Crystal record: Ge2O3 (P21/c)

Ge2O3 was modelled from Pb2O3 (P21/c) by replacing Pb by Ge.

r2SCAN: meta-GGA DFT (VASP), gave the structure
HSE06@PBE: hybrid DFT (GPAW), at the r2SCAN geometry
PBE: plane-wave DFT (GPAW), relaxed for itself
MACE-MPA-0: machine-learned potential, relaxed for itself

Computing times, on virtual CPUs of a shared server
Method | k-points | One run
r2SCAN (VASP) | 3×4×3 | not given
r2SCAN (GPAW) | 3×4×3 | 18 min on 6 CPUs
PBE (GPAW) | 3×4×3 | 6 min on 2 CPUs
LAK (VASP) | 3×4×3 | not given
HSE06@PBE (GPAW) | 2×2×2 | 2.6 min on 4 CPUs
MACE-MPA-0 | n/a | under 1 s on 1 CPU
One run is the wall time to compute the 20-atom cell from scratch, at fixed geometry with those k-points, plus any analysis of its bands, orbitals and charges, which differs between methods.

The HSE06@PBE k-mesh misses a band edge, which was reached by a step of 0.08 eV along the r2SCAN bands.

The crystal is monoclinic, P21/c (No. 14), with a = 6.866 Å, b = 4.901 Å, c = 7.135 Å, β = 114.1°. Its sites are O 4e (0.645, 0.116, 0.252), 4e (0.188, 0.075, 0.058), 4e (0.052, 0.922, 0.357); Ge 4e (0.076, 0.752, 0.116), 4e (0.402, 0.227, 0.333).

At 0 K, MACE-MPA-0 finds no imaginary vibration in a supercell of 40 atoms.

Band gap (eV): r2SCAN gives 2.21, HSE06@PBE gives 2.84, PBE gives 1.80
Formation energy (eV/atom): r2SCAN gives −1.478, PBE gives −1.326, MACE-MPA-0 gives −1.493
Volume per atom (Å³): r2SCAN gives 10.95, PBE gives 11.37, MACE-MPA-0 gives 11.61
Bulk modulus (GPa): MACE-MPA-0 gives 97
Harmonic-mean electron mass (m_e): r2SCAN gives 0.879, PBE gives 0.932
Harmonic-mean hole mass (m_e): r2SCAN gives 1.72, PBE gives 1.97

In r2SCAN the gap is indirect; the valence edge is mainly O p and Ge s; the conduction edge is mainly Ge s and O p.